Computed properties of Sr3Ru4Sn4 (I-43m)

The starting structure is a calculated one from the Open Quantum Materials Database.

How was it computed?
The geometry is from r2SCAN (our DFT code, 500 eV cutoff) under symmetry constraints. Values from PBEsol (our DFT code), the machine-learned potential PET-OMat-S and the hybrid HSE06 (our DFT code) follow a separate relaxation.

Computing times, on virtual CPUs of a shared Intel Xeon server
Method | k-points | One run
r2SCAN (our DFT code) | 5×5×5 | 91 s on 1 CPU
r2SCAN (VASP) | 5×5×5 | not given
PBEsol (our DFT code) | 5×5×5 | 50 s on 1 CPU
MS-PBEl (VASP) | 5×5×5 | not given
r2SCAN+rVV10 (our DFT code) | 5×5×5 | 54 s on 1 CPU
HSE06 (our DFT code) | 5×5×5 | 1.8 min on 6 CPUs
PET-OMat-S | n/a | under 1 s on 1 CPU
One run is the wall time to compute the 11-atom cell from scratch, at fixed geometry with those k-points, plus any analysis of its bands, orbitals and charges, which differs between methods.

HSE06 tends to make a metal's bands too wide and its moments too large, so a GGA is often nearer to measurement. The density of states is a broadened average over interpolated bands, and can be 20% or more from the value at the Fermi level itself. The k-mesh alone can make changes of about 3% in the density of states, so its trend here is hardly resolved.

Where are the atoms?
The crystal is cubic (I-43m). Its primitive cell in fractional coordinates:
a, b, c = 7.031, 7.031, 7.031 Å; α, β, γ = 109.47°, 109.47°, 109.47°
Sr 0.5 0.5 0
Sr 0.5 0 0.5
Sr 0 0.5 0.5
Ru 0.2366 0 0
Ru 0 0.2366 0
Ru 0.7634 0.7634 0.7634
Ru 0 0 0.2366
Sn 0.6085 0 0
Sn 0 0.6085 0
Sn 0.3915 0.3915 0.3915
Sn 0 0 0.6085

What is known of its stability?
At 0 K, PBEsol finds no imaginary vibration at the zone centre.

What does the calculation predict?
Property | Method and value
Formation energy (eV/atom) | r2SCAN gives −0.378, PBEsol gives −0.332, PET-OMat-S gives −0.302, HSE06 gives −0.374
Bulk modulus (GPa) | PBEsol gives 92, PET-OMat-S gives 77, HSE06 gives 90
Density of states within 0.4 eV of E_F (states/eV per atom) | r2SCAN gives 0.65, PBEsol gives 0.70, HSE06 gives 0.51
Shear modulus (GPa) | PBEsol gives 39, PET-OMat-S gives 29, HSE06 gives 41